Crystal record: LiHgAs (F-43m)

LiHgAs was modelled from LiZnAs (F-43m) by replacing Zn by Hg.

GPAW relaxed the cell in PBEsol, with GPAW's PBE PAW data sets, plane waves to 550 eV, Gaussian smearing of 0.02 eV. A copy was also relaxed with the machine-learned potential PET-OMat-S.

Computing times, on virtual CPUs of a shared Intel Xeon server
Method | k-points | One run
PBEsol (GPAW) | 8×8×8 | 22 s on 1 CPU
r2SCAN+rVV10 (VASP) | 8×8×8 | not given
HSE06 (VASP) | 5×5×5 | not given
PET-OMat-S | n/a | under 1 s on 1 CPU
One run is the wall time to compute the 3-atom cell from scratch, at fixed geometry with those k-points, plus any analysis of its bands, orbitals and charges, which differs between methods.

The crystal is cubic (F-43m). Its primitive cell in JSON:
{"lattice_angstrom": [[0.0, 3.1429, 3.1429], [3.1429, 0.0, 3.1429], [3.1429, 3.1429, 0.0]], "species": ["Li", "Hg", "As"], "fractional": [[0.25, 0.25, 0.25], [0.75, 0.75, 0.75], [0.0, 0.0, 0.0]]}

At 0 K, PBEsol finds no imaginary vibration at the zone centre.

Property | PBEsol | PET-OMat-S
Formation energy (eV/atom) | −0.352 | −0.307
Volume per atom (Å³) | 20.70 | 21.78
Bulk modulus (GPa) | 53 | 46
Shear modulus (GPa) | 26 | 21
Debye temperature from elasticity (K) | 225 | 204
Highest TO phonon at Γ (cm⁻¹) | 241 | 210

It has no band gap in PBEsol.